Relaxed structures: ZrCoBi

In ZrCoBi, every Bi atom was replaced by As or Sb. Each began in the structure of ZrCoBi, and the atoms and the lattice relaxed within its symmetry.

ZrCoBi (F-43m), relaxed in PBEsol (VASP):
{"group": "F-43m", "cell": {"a": 6.14}, "sites": [["Bi", "4b", 0, 0, 0.5], ["Co", "4c", 0.25, 0.25, 0.25], ["Zr", "4a", 0, 0, 0]]}

ZrCoBi (F-43m), relaxed in AM05 (Quantum ESPRESSO):
{"group": "F-43m", "cell": {"a": 6.13}, "sites": [["Bi", "4b", 0, 0, 0.5], ["Co", "4c", 0.25, 0.25, 0.25], ["Zr", "4a", 0, 0, 0]]}

ZrCoAs (F-43m), relaxed in PBEsol (VASP):
{"group": "F-43m", "cell": {"a": 5.769}, "sites": [["As", "4b", 0, 0, 0.5], ["Co", "4c", 0.25, 0.25, 0.25], ["Zr", "4a", 0, 0, 0]]}

ZrCoAs (F-43m), relaxed in AM05 (Quantum ESPRESSO):
{"group": "F-43m", "cell": {"a": 5.762}, "sites": [["As", "4b", 0, 0, 0.5], ["Co", "4c", 0.25, 0.25, 0.25], ["Zr", "4a", 0, 0, 0]]}

ZrCoSb (F-43m), relaxed in PBEsol (VASP):
{"group": "F-43m", "cell": {"a": 6.024}, "sites": [["Co", "4c", 0.25, 0.25, 0.25], ["Sb", "4b", 0, 0, 0.5], ["Zr", "4a", 0, 0, 0]]}

ZrCoSb (F-43m), relaxed in AM05 (Quantum ESPRESSO):
{"group": "F-43m", "cell": {"a": 6.012}, "sites": [["Co", "4c", 0.25, 0.25, 0.25], ["Sb", "4b", 0, 0, 0.5], ["Zr", "4a", 0, 0, 0]]}

ZrCoSb (F-43m), held on the lattice of ZrCoBi, spin-polarized, relaxed in PBEsol (VASP):
{"group": "F-43m", "cell": {"a": 6.14}, "sites": [["Co", "4c", 0.25, 0.25, 0.25], ["Sb", "4b", 0, 0, 0.5], ["Zr", "4a", 0, 0, 0]]}

ZrCoSb (F-43m), held on the lattice of ZrCoBi, spin-polarized, relaxed in AM05 (Quantum ESPRESSO):
{"group": "F-43m", "cell": {"a": 6.13}, "sites": [["Co", "4c", 0.25, 0.25, 0.25], ["Sb", "4b", 0, 0, 0.5], ["Zr", "4a", 0, 0, 0]]}

ZrCoSb (F-43m), held on the lattice of ZrCoBi, spin-polarized, relaxed in r2SCAN (VASP):
{"group": "F-43m", "cell": {"a": 6.185}, "sites": [["Co", "4c", 0.25, 0.25, 0.25], ["Sb", "4b", 0, 0, 0.5], ["Zr", "4a", 0, 0, 0]]}
